Pt6Ir4AlCo (Amm2)

Pt6Ir4AlCo was built from Pt3Cu2Al (Cmmm) by replacing Cu by Ir, then replacing 50% of the Al by Co in an ordered pattern.

Structure relaxed by r2SCAN in our DFT code. Relaxed separately: the hybrid HSE06 (our DFT code) and PBEsol (our DFT code).

Computing times, on virtual CPUs of a shared AMD EPYC server
Method | k-points | One run
r2SCAN (our DFT code) | 9×9×4 | 2.8 min on 4 CPUs
r2SCAN (VASP) | 9×9×4 | not given
PBEsol (our DFT code) | 9×9×4 | 2.9 min on 2 CPUs
r2SCAN+rVV10 (our DFT code) | 9×9×4 | 4.8 min on 8 CPUs
HSE06 (our DFT code) | 9×9×4 | 3.4 min on 16 CPUs
PBEsol+DMFT (w2dynamics) | 10×10×4 | not given
One run is the wall time to compute the 12-atom cell from scratch, at fixed geometry with those k-points, plus any analysis of its bands, orbitals and charges, which differs between methods. DMFT's k-points and times are for primitive cells, which can have fewer atoms, and one run covers its bands and all the iterations of its loop.

r2SCAN tends to overstate a metal's moments. HSE06 tends to make a metal's bands too wide and its moments too large, so a GGA is often nearer to measurement. The density of states is a broadened average over interpolated bands, and can be 20% or more from the value at the Fermi level itself. Bulk Pt6Ir4AlCo was computed with parallel spins. At its relaxed geometry under PBEsol, the lower of two antiparallel starts ends about 25 meV per magnetic atom lower, so the moment, gap and stability given are not the ground state's. That test may not hold for r2SCAN, which finds much larger moments.

Property | r2SCAN | HSE06 | PBEsol
Formation energy (eV/atom) | −0.115 | n/a | −0.092
Spin moment per atom (μB) | 0.45 | 0.60 | 0.21
Volume per atom (Å³) | 14.52 | n/a | 14.24
Density of states within 0.4 eV of E_F (states/eV per atom) | 0.98 | 0.49 | 1.25

It has no band gap in r2SCAN, and the states at the Fermi level are mainly Ir d and Pt d. It has none in HSE06 either. Dynamical mean-field theory (PBEsol+DMFT in w2dynamics; U = 7.3 eV and J = 0.88 eV on Co d) describes the paramagnet at 600 K. Such results depend on U and J. The paramagnet is a metal whose quasiparticles are damped, so its mass enhancement is rough. It has a mass enhancement of 1.5 and unscreened d moments of up to 1.4 μB.

At 0 K, the machine-learned potential MACE-MPA-0 finds no imaginary vibration in a supercell of 48 atoms.

{"space_group": "Amm2 (No. 38)", "abc_angstrom": [7.803, 3.857, 11.577], "angles": [90, 90, 90], "sites": [["Co", "2b", 0.5, 0, 0.1602], ["Al", "2b", 0.5, 0, 0.8377], ["Ir", "2a", 0, 0, 0.5014], ["Ir", "2b", 0.5, 0, 0.5003], ["Ir", "2a", 0, 0, 0.1679], ["Ir", "2a", 0, 0, 0.8321], ["Pt", "4c", 0.2531, 0, 0], ["Pt", "4c", 0.2557, 0, 0.3313], ["Pt", "4c", 0.2599, 0, 0.6689]]}